Relaxed structures: CrAl2B2

In CrAl2B2, every Cr atom was replaced by Mo or W. Each began in the structure of CrAl2B2, and the atoms and the lattice relaxed within its symmetry.

MoAl2B2 (Imm2), held on the lattice of CrAl2B2, relaxed in PBEsol (GPAW):
{"group": "Imm2", "cell": {"a": 3.057, "b": 7.259, "c": 5.147}, "sites": [["Al", "4d", 0, 0.3252, 0.8007], ["B", "4d", 0, 0.3817, 0.2147], ["Mo", "2a", 0, 0, 0.9691]]}
